Monoclinic Ge2ZrTiO6 from first principles

This crystal was modelled from GeHfO3 (R3c; itself made from ZnSnO3 by substitution) by making a 1 + 1 superlattice of Hf and Zr (11-20) planes (on the ordered crystal's own axes), then replacing Hf by Ti.

We optimised the atoms and lattice with plane-wave HSE06 in VASP, keeping the symmetry. For comparison we relaxed it with r2SCAN (VASP) and the machine-learned potential MACE-MPA-0.

Computing times, on virtual CPUs of a shared AMD EPYC server
Method | k-points | One run
HSE06 (VASP) | 4×3×3 | 12 min on 16 CPUs
r2SCAN (VASP) | 6×4×4 | 4.6 min on 1 CPU
LAK (VASP) | 6×4×4 | 7.1 min on 1 CPU
MS1 (VASP) | 6×4×4 | 3.7 min on 2 CPUs
SOGGA11-X (VASP) | 4×3×3 | 7.3 min on 16 CPUs
MACE-MPA-0 | n/a | under 1 s on 1 CPU
One run is the wall time to compute the 10-atom cell from scratch, at fixed geometry with those k-points, plus any analysis of its bands, orbitals and charges, which differs between methods. Semilocal runs correct the energies, forces and stresses of HSE06 (VASP) for a coarse k-mesh, and a single run's time leaves them out.

The HSE06 k-mesh is coarse, which can put its gap about 0.05 eV off.

{"space_group": "Pm (No. 6)", "abc_angstrom": [4.161, 5.59, 5.727], "angles": [90, 92.26, 90], "sites": [["O", "2c", 0.0667, 0.2764, 0.2281], ["O", "2c", 0.0541, 0.2363, 0.7044], ["O", "1a", 0.502, 0, 0.9375], ["O", "1b", 0.5458, 0.5, 0.4543], ["Ge", "1a", 0.3756, 0, 0.6001], ["Ge", "1b", 0.3906, 0.5, 0.1232], ["Zr", "1a", 0.9788, 0, 0.0069], ["Ti", "1b", 0.9712, 0.5, 0.5075]]}

At 0 K, MACE-MPA-0 finds no imaginary vibration in a supercell of 80 atoms.

Band gap (eV): HSE06 gives 3.57, r2SCAN gives 2.64
Formation energy (eV/atom): HSE06 gives −2.428, r2SCAN gives −2.540, MACE-MPA-0 gives −2.458
Volume per atom (Å³): HSE06 gives 13.31, r2SCAN gives 13.36, MACE-MPA-0 gives 14.07
Bulk modulus (GPa): MACE-MPA-0 gives 90
Harmonic-mean electron mass (m_e): r2SCAN gives 1.425

In HSE06 the gap is indirect. SOGGA11-X typically makes a semiconductor's gap 1.6 eV too wide. The hybrid SOGGA11-X in the program VASP disagrees on the band gap, giving 5.59 eV.